Relaxed structures: GeBi2Te4

Sheets with different numbers of (0001) layers were taken from layered GeBi2Te4, stacked as in the bulk. Indices refer to the conventional cell of the ordered crystal (R3m). Each sheet stands free in vacuum, and its atoms and in-plane lattice relaxed.

A sheet of GeBi2Te4 (R3m), 1 layer, relaxed in rVV10:
7
Lattice="4.3732 0 0 -2.1866 3.7873 0 0 0 24.361" pbc="T T F"
Te 0 0 6.415
Ge 0 2.525 7.808
Te 2.187 1.262 10.096
Bi 0 0 11.898
Te 0 2.525 14.02
Bi 2.187 1.262 16.148
Te 0 0 17.93

A sheet of GeBi2Te4 (R3m), 2 layers, relaxed in rVV10:
14
Lattice="4.3969 0 0 -2.1985 3.8078 0 0 0 38.4638" pbc="T T F"
Te 0 0 6.37
Ge 0 2.539 7.751
Te 2.198 1.269 10.034
Bi 0 0 11.824
Te 0 2.539 13.927
Bi 2.198 1.269 16.047
Te 0 0 17.827
Te 0 2.539 20.642
Ge 2.198 1.269 22.037
Te 0 0 24.28
Bi 0 2.539 26.077
Te 2.198 1.269 28.172
Bi 0 0 30.3
Te 0 2.539 32.062
